Relaxed structures: Hf2GaC

Films of Hf2GaC with (11-20) faces were cut to different thicknesses. Each has the bulk's composition, and bare surfaces. Indices refer to the conventional cell of the ordered crystal (R-3m). The in-plane lattice was held at the bulk's, and all atoms relaxed.

The (11-20) surface of Hf2GaC (R-3m), 4.9 Å film, relaxed in r2SCAN:
12
Lattice="7.1808 -0.0095 0 -1.4898 5.48 0 0 0 16.2532" pbc="T T F"
C 3.59 -0.005 6.586
Hf 1.954 1.395 6.582
Ga -0.745 2.74 6.599
Hf 3.737 4.075 6.582
Ga 0 0 8.127
Hf 4.573 1.213 8.127
C 2.846 2.735 8.127
Hf 1.118 4.257 8.127
C 3.59 -0.005 9.667
Hf 1.954 1.395 9.671
Ga -0.745 2.74 9.655
Hf 3.737 4.075 9.671

The (11-20) surface of Hf2GaC (R-3m), 4.9 Å film, relaxed in PBEsol:
12
Lattice="7.1601 0.0002 0 -1.4781 5.437 0 0 0 16.2532" pbc="T T F"
C 3.58 0 6.588
Hf 1.95 1.4 6.595
Ga -0.739 2.719 6.624
Hf 3.732 4.038 6.595
Ga 0 0 8.127
Hf 4.556 1.208 8.127
C 2.841 2.719 8.127
Hf 1.126 4.229 8.127
Ga -0.739 2.719 9.629
C 3.58 0 9.665
Hf 1.95 1.4 9.658
Hf 3.732 4.038 9.658

The (11-20) surface of Hf2GaC (R-3m), 6.5 Å film, relaxed in r2SCAN:
16
Lattice="7.1808 -0.0095 0 -1.4898 5.48 0 0 0 17.8797" pbc="T T F"
Hf 1.963 1.396 6.53
Hf 3.728 4.074 6.53
C 3.59 -0.005 6.6
Ga -0.745 2.74 6.766
Ga 0 0 7.987
C 2.846 2.735 8.029
Hf 4.558 1.211 8.122
Hf 1.133 4.259 8.122
Hf 1.878 1.519 9.758
Hf 3.813 3.951 9.758
C 3.59 -0.005 9.85
Ga -0.745 2.74 9.892
Ga 0 0 11.113
Hf 4.473 1.334 11.349
C 2.846 2.735 11.28
Hf 1.218 4.136 11.349

The (11-20) surface of Hf2GaC (R-3m), 6.5 Å film, relaxed in PBEsol:
16
Lattice="7.1601 0.0002 0 -1.4781 5.437 0 0 0 17.8797" pbc="T T F"
C 3.58 0 6.599
Hf 1.952 1.395 6.558
Hf 3.73 4.042 6.558
Ga -0.739 2.719 6.795
Ga 0 0 8.028
C 2.841 2.719 8.047
Hf 4.538 1.206 8.131
Hf 1.144 4.231 8.131
Hf 1.883 1.513 9.749
Hf 3.799 3.925 9.749
C 3.58 0 9.833
Ga -0.739 2.719 9.852
Ga 0 0 11.085
Hf 4.469 1.324 11.322
C 2.841 2.719 11.281
Hf 1.213 4.114 11.322

The (11-20) surface of Hf2GaC (R-3m), 8.1 Å film, relaxed in r2SCAN:
20
Lattice="7.1808 -0.0095 0 -1.4898 5.48 0 0 0 19.5063" pbc="T T F"
Hf 1.968 1.399 6.534
Hf 3.723 4.072 6.534
C 3.59 -0.005 6.596
Ga -0.745 2.74 6.688
Ga 0 0 7.936
Hf 4.558 1.218 8.114
C 2.846 2.735 8.056
Hf 1.133 4.253 8.114
C 3.59 -0.005 9.753
Hf 1.874 1.495 9.753
Ga -0.745 2.74 9.753
Hf 3.817 3.975 9.753
Hf 4.558 1.218 11.393
Hf 1.133 4.253 11.393
C 2.846 2.735 11.45
Ga 0 0 11.57
Ga -0.745 2.74 12.818
C 3.59 -0.005 12.91
Hf 1.968 1.399 12.972
Hf 3.723 4.072 12.972

The (11-20) surface of Hf2GaC (R-3m), 8.1 Å film, relaxed in PBEsol:
20
Lattice="7.1601 0.0002 0 -1.4781 5.437 0 0 0 19.5063" pbc="T T F"
C 3.58 0 6.601
Hf 1.955 1.4 6.566
Hf 3.727 4.037 6.566
Ga -0.739 2.719 6.745
Ga 0 0 7.985
Hf 4.54 1.211 8.123
C 2.841 2.719 8.078
Hf 1.142 4.226 8.123
C 3.58 0 9.753
Hf 1.879 1.491 9.753
Ga -0.739 2.719 9.753
Hf 3.803 3.946 9.753
Hf 4.54 1.211 11.383
C 2.841 2.719 11.429
Hf 1.142 4.226 11.383
Ga 0 0 11.522
Ga -0.739 2.719 12.762
C 3.58 0 12.905
Hf 1.955 1.4 12.94
Hf 3.727 4.037 12.94

The (11-20) surface of Hf2GaC (R-3m), 9.8 Å film, relaxed in r2SCAN:
24
Lattice="7.1808 -0.0095 0 -1.4898 5.48 0 0 0 21.1329" pbc="T T F"
Hf 1.954 1.387 6.535
Hf 3.737 4.084 6.535
C 3.59 -0.005 6.594
Ga -0.745 2.74 6.58
Ga 0 0 7.942
C 2.846 2.735 8.036
Hf 4.564 1.224 8.104
Hf 1.127 4.246 8.104
Hf 1.887 1.498 9.75
Hf 3.805 3.973 9.75
C 3.59 -0.005 9.763
Ga -0.745 2.74 9.771
Ga 0 0 11.361
Hf 4.549 1.233 11.383
C 2.846 2.735 11.37
Hf 1.142 4.238 11.383
Hf 1.872 1.507 13.029
Hf 3.819 3.964 13.029
C 3.59 -0.005 13.097
Ga -0.745 2.74 13.191
C 2.846 2.735 14.539
Ga 0 0 14.553
Hf 4.482 1.344 14.598
Hf 1.209 4.127 14.598

The (11-20) surface of Hf2GaC (R-3m), 9.8 Å film, relaxed in PBEsol:
24
Lattice="7.1601 0.0002 0 -1.4781 5.437 0 0 0 21.1329" pbc="T T F"
C 3.58 0 6.608
Hf 1.95 1.391 6.568
Hf 3.732 4.046 6.568
Ga -0.739 2.719 6.654
Ga 0 0 7.983
Hf 4.544 1.218 8.126
C 2.841 2.719 8.067
Hf 1.138 4.219 8.126
C 3.58 0 9.769
Hf 1.888 1.492 9.751
Ga -0.739 2.719 9.786
Hf 3.794 3.946 9.751
Ga 0 0 11.347
Hf 4.533 1.227 11.382
C 2.841 2.719 11.364
Hf 1.149 4.21 11.382
Hf 1.877 1.501 13.007
Hf 3.805 3.936 13.007
C 3.58 0 13.066
Ga -0.739 2.719 13.149
Ga 0 0 14.478
C 2.841 2.719 14.525
Hf 4.471 1.328 14.565
Hf 1.211 4.109 14.565
